Relaxed structures: Ti2NbCN2

Biaxial strain was applied to Ti2NbCN2 in the (100) plane. Positive strain is tensile. Indices refer to the conventional cell of the ordered crystal (Amm2). The atoms and the rest of the lattice relaxed, so that the only stress is the imposed one.

Ti2NbCN2 (Amm2), relaxed in PBEsol (VASP):
{"group": "Amm2", "cell": {"a": 4.301, "b": 4.298, "c": 12.875}, "sites": [["C", "2a", 0, 0, 0.1638], ["C", "2a", 0, 0, 0.833], ["N", "2a", 0, 0, 0.5027], ["N", "2b", 0.5, 0, 0.3374], ["N", "2b", 0.5, 0, 0.6669], ["N", "2b", 0.5, 0, 0.9964], ["Nb", "2a", 0, 0, 0.3328], ["Nb", "2b", 0.5, 0, 0.1648], ["Ti", "2a", 0, 0, 0.6664], ["Ti", "2a", 0, 0, 0.9994], ["Ti", "2b", 0.5, 0, 0.5029], ["Ti", "2b", 0.5, 0, 0.8335]]}

Ti2NbCN2 (Amm2), -1% biaxial strain in the (100) plane, relaxed in r2SCAN (VASP):
{"group": "Amm2", "cell": {"a": 4.349, "b": 4.286, "c": 12.851}, "sites": [["C", "2a", 0, 0, 0.1635], ["C", "2a", 0, 0, 0.8332], ["N", "2a", 0, 0, 0.5028], ["N", "2b", 0.5, 0, 0.3378], ["N", "2b", 0.5, 0, 0.6669], ["N", "2b", 0.5, 0, 0.9962], ["Nb", "2a", 0, 0, 0.3321], ["Nb", "2b", 0.5, 0, 0.165], ["Ti", "2a", 0, 0, 0.6666], ["Ti", "2a", 0, 0, 0.9996], ["Ti", "2b", 0.5, 0, 0.5031], ["Ti", "2b", 0.5, 0, 0.8334]]}

Ti2NbCN2 (Amm2), -1% biaxial strain in the (100) plane, relaxed in PBEsol (VASP):
{"group": "Amm2", "cell": {"a": 4.315, "b": 4.255, "c": 12.747}, "sites": [["C", "2a", 0, 0, 0.1637], ["C", "2a", 0, 0, 0.833], ["N", "2a", 0, 0, 0.5028], ["N", "2b", 0.5, 0, 0.3375], ["N", "2b", 0.5, 0, 0.6669], ["N", "2b", 0.5, 0, 0.9963], ["Nb", "2a", 0, 0, 0.3331], ["Nb", "2b", 0.5, 0, 0.165], ["Ti", "2a", 0, 0, 0.6662], ["Ti", "2a", 0, 0, 0.9994], ["Ti", "2b", 0.5, 0, 0.5028], ["Ti", "2b", 0.5, 0, 0.8333]]}

Ti2NbCN2 (Amm2), -0.5% biaxial strain in the (100) plane, relaxed in r2SCAN (VASP):
{"group": "Amm2", "cell": {"a": 4.341, "b": 4.308, "c": 12.916}, "sites": [["C", "2a", 0, 0, 0.1635], ["C", "2a", 0, 0, 0.8332], ["N", "2a", 0, 0, 0.5027], ["N", "2b", 0.5, 0, 0.3378], ["N", "2b", 0.5, 0, 0.6669], ["N", "2b", 0.5, 0, 0.9962], ["Nb", "2a", 0, 0, 0.3319], ["Nb", "2b", 0.5, 0, 0.1648], ["Ti", "2a", 0, 0, 0.6668], ["Ti", "2a", 0, 0, 0.9996], ["Ti", "2b", 0.5, 0, 0.5032], ["Ti", "2b", 0.5, 0, 0.8334]]}

Ti2NbCN2 (Amm2), -0.5% biaxial strain in the (100) plane, relaxed in PBEsol (VASP):
{"group": "Amm2", "cell": {"a": 4.308, "b": 4.276, "c": 12.811}, "sites": [["C", "2a", 0, 0, 0.1637], ["C", "2a", 0, 0, 0.833], ["N", "2a", 0, 0, 0.5028], ["N", "2b", 0.5, 0, 0.3375], ["N", "2b", 0.5, 0, 0.6669], ["N", "2b", 0.5, 0, 0.9964], ["Nb", "2a", 0, 0, 0.3329], ["Nb", "2b", 0.5, 0, 0.1649], ["Ti", "2a", 0, 0, 0.6663], ["Ti", "2a", 0, 0, 0.9994], ["Ti", "2b", 0.5, 0, 0.5029], ["Ti", "2b", 0.5, 0, 0.8334]]}

Ti2NbCN2 (Amm2), +0.5% biaxial strain in the (100) plane, relaxed in r2SCAN (VASP):
{"group": "Amm2", "cell": {"a": 4.325, "b": 4.351, "c": 13.046}, "sites": [["C", "2a", 0, 0, 0.1668], ["C", "2a", 0, 0, 0.8364], ["N", "2a", 0, 0, 0.4974], ["N", "2b", 0.5, 0, 0.0037], ["N", "2b", 0.5, 0, 0.3331], ["N", "2b", 0.5, 0, 0.6624], ["Nb", "2a", 0, 0, 0.6685], ["Nb", "2b", 0.5, 0, 0.8355], ["Ti", "2a", 0, 0, 0.0004], ["Ti", "2a", 0, 0, 0.3329], ["Ti", "2b", 0.5, 0, 0.1663], ["Ti", "2b", 0.5, 0, 0.4967]]}

Ti2NbCN2 (Amm2), +0.5% biaxial strain in the (100) plane, relaxed in PBEsol (VASP):
{"group": "Amm2", "cell": {"a": 4.294, "b": 4.319, "c": 12.94}, "sites": [["C", "2a", 0, 0, 0.1669], ["C", "2a", 0, 0, 0.8362], ["N", "2a", 0, 0, 0.4974], ["N", "2b", 0.5, 0, 0.0035], ["N", "2b", 0.5, 0, 0.3331], ["N", "2b", 0.5, 0, 0.6627], ["Nb", "2a", 0, 0, 0.6674], ["Nb", "2b", 0.5, 0, 0.8353], ["Ti", "2a", 0, 0, 0.0006], ["Ti", "2a", 0, 0, 0.3334], ["Ti", "2b", 0.5, 0, 0.1664], ["Ti", "2b", 0.5, 0, 0.497]]}

Ti2NbCN2 (Amm2), +1% biaxial strain in the (100) plane, relaxed in r2SCAN (VASP):
{"group": "Amm2", "cell": {"a": 4.317, "b": 4.373, "c": 13.111}, "sites": [["C", "2a", 0, 0, 0.1668], ["C", "2a", 0, 0, 0.8364], ["N", "2a", 0, 0, 0.4974], ["N", "2b", 0.5, 0, 0.0036], ["N", "2b", 0.5, 0, 0.3331], ["N", "2b", 0.5, 0, 0.6625], ["Nb", "2a", 0, 0, 0.6688], ["Nb", "2b", 0.5, 0, 0.8358], ["Ti", "2a", 0, 0, 0.0003], ["Ti", "2a", 0, 0, 0.3327], ["Ti", "2b", 0.5, 0, 0.1661], ["Ti", "2b", 0.5, 0, 0.4965]]}

Ti2NbCN2 (Amm2), +1% biaxial strain in the (100) plane, relaxed in PBEsol (VASP):
{"group": "Amm2", "cell": {"a": 4.286, "b": 4.341, "c": 13.004}, "sites": [["C", "2a", 0, 0, 0.1669], ["C", "2a", 0, 0, 0.8361], ["N", "2a", 0, 0, 0.4974], ["N", "2b", 0.5, 0, 0.0034], ["N", "2b", 0.5, 0, 0.3331], ["N", "2b", 0.5, 0, 0.6628], ["Nb", "2a", 0, 0, 0.6676], ["Nb", "2b", 0.5, 0, 0.8355], ["Ti", "2a", 0, 0, 0.0006], ["Ti", "2a", 0, 0, 0.3333], ["Ti", "2b", 0.5, 0, 0.1663], ["Ti", "2b", 0.5, 0, 0.4969]]}

Ti2NbCN2 (Amm2), +1% biaxial strain in the (100) plane, other dimensions held, relaxed in r2SCAN (VASP):
{"group": "Amm2", "cell": {"a": 4.333, "b": 4.373, "c": 13.111}, "sites": [["C", "2a", 0, 0, 0.1668], ["C", "2a", 0, 0, 0.8363], ["N", "2a", 0, 0, 0.4974], ["N", "2b", 0.5, 0, 0.0036], ["N", "2b", 0.5, 0, 0.3332], ["N", "2b", 0.5, 0, 0.6625], ["Nb", "2a", 0, 0, 0.6687], ["Nb", "2b", 0.5, 0, 0.8357], ["Ti", "2a", 0, 0, 0.0003], ["Ti", "2a", 0, 0, 0.3327], ["Ti", "2b", 0.5, 0, 0.1661], ["Ti", "2b", 0.5, 0, 0.4966]]}

Ti2NbCN2 (Amm2), +1% biaxial strain in the (100) plane, other dimensions held, relaxed in PBEsol (VASP):
{"group": "Amm2", "cell": {"a": 4.301, "b": 4.341, "c": 13.004}, "sites": [["C", "2a", 0, 0, 0.1669], ["C", "2a", 0, 0, 0.8361], ["N", "2a", 0, 0, 0.4974], ["N", "2b", 0.5, 0, 0.0034], ["N", "2b", 0.5, 0, 0.3332], ["N", "2b", 0.5, 0, 0.6628], ["Nb", "2a", 0, 0, 0.6675], ["Nb", "2b", 0.5, 0, 0.8355], ["Ti", "2a", 0, 0, 0.0005], ["Ti", "2a", 0, 0, 0.3333], ["Ti", "2b", 0.5, 0, 0.1663], ["Ti", "2b", 0.5, 0, 0.4969]]}
